Hexagonal LaGdCo6B4 from first principles

LaGdCo6B4 was derived from GdIr3B2 (P6/mmm) by replacing Ir by Co, then replacing 50% of the Gd by La in an ordered pattern.

Method
PBEsol: plane-wave DFT (our DFT code), gave the structure
HSE06: hybrid DFT (our DFT code), relaxed for itself
LDA+U: plane-wave DFT (VASP; U = 6 eV on Gd f), relaxed for itself

Computing times, on virtual CPUs of a shared AMD EPYC server
Method | k-points | One run
PBEsol (our DFT code) | 8×8×6 | 66 s on 1 CPU
LDA+U (VASP) | 8×8×6 | not given
r2SCAN (our DFT code) | 8×8×6 | 88 s on 1 CPU
HISS (our DFT code) | 8×8×6 | 48 s on 16 CPUs
HSE06 (our DFT code) | 8×8×6 | 59 s on 16 CPUs
One run is the wall time to compute the 12-atom cell from scratch, at fixed geometry with those k-points, plus any analysis of its bands, orbitals and charges, which differs between methods.

PBEsol: Without U the 4f levels lie too near the Fermi level. HSE06: An open 4f shell can settle in one of several states, which need not be the lowest. LDA+U: An open 4f shell can settle in one of several states. HSE06 tends to make a metal's bands too wide and its moments too large, so a GGA is often nearer to measurement. Bulk LaGdCo6B4 was computed with parallel spins. At its relaxed geometry under PBEsol, the lower of two antiparallel starts ends within 15 meV per magnetic atom, so the true order is left open.

Properties
Property | Method and value
Formation energy (eV/atom) | PBEsol gives −0.474
Spin moment per atom (μB) | PBEsol gives 0.58, HSE06 gives 0.79, LDA+U gives 0.59
Volume per atom (Å³) | PBEsol gives 10.83, LDA+U gives 10.60
Bulk modulus (GPa) | PBEsol gives 215

It has no band gap in PBEsol, and the states at the Fermi level are mainly Co d. It has none in HISS or HSE06 either.

Stability
At 0 K, PBEsol finds no imaginary vibration at the zone centre. Its PBEsol energy of mixing from GdCo3B2 and LaCo3B2 in the P6/mmm structure is +6 meV/atom.

Structure
The crystal is hexagonal (P6/mmm). Its primitive cell in POSCAR format:
LaGdCo6B4
1.0
5.0339 0 0
-2.517 4.3595 0
0 0 5.9207
B La Gd Co
4 1 1 6
Direct
0.3333 0.6667 0
0.3333 0.6667 0.5
0.6667 0.3333 0
0.6667 0.3333 0.5
0 0 0
0 0 0.5
0.5 0 0.2539
0.5 0 0.7461
0.5 0.5 0.2539
0.5 0.5 0.7461
0 0.5 0.2539
0 0.5 0.7461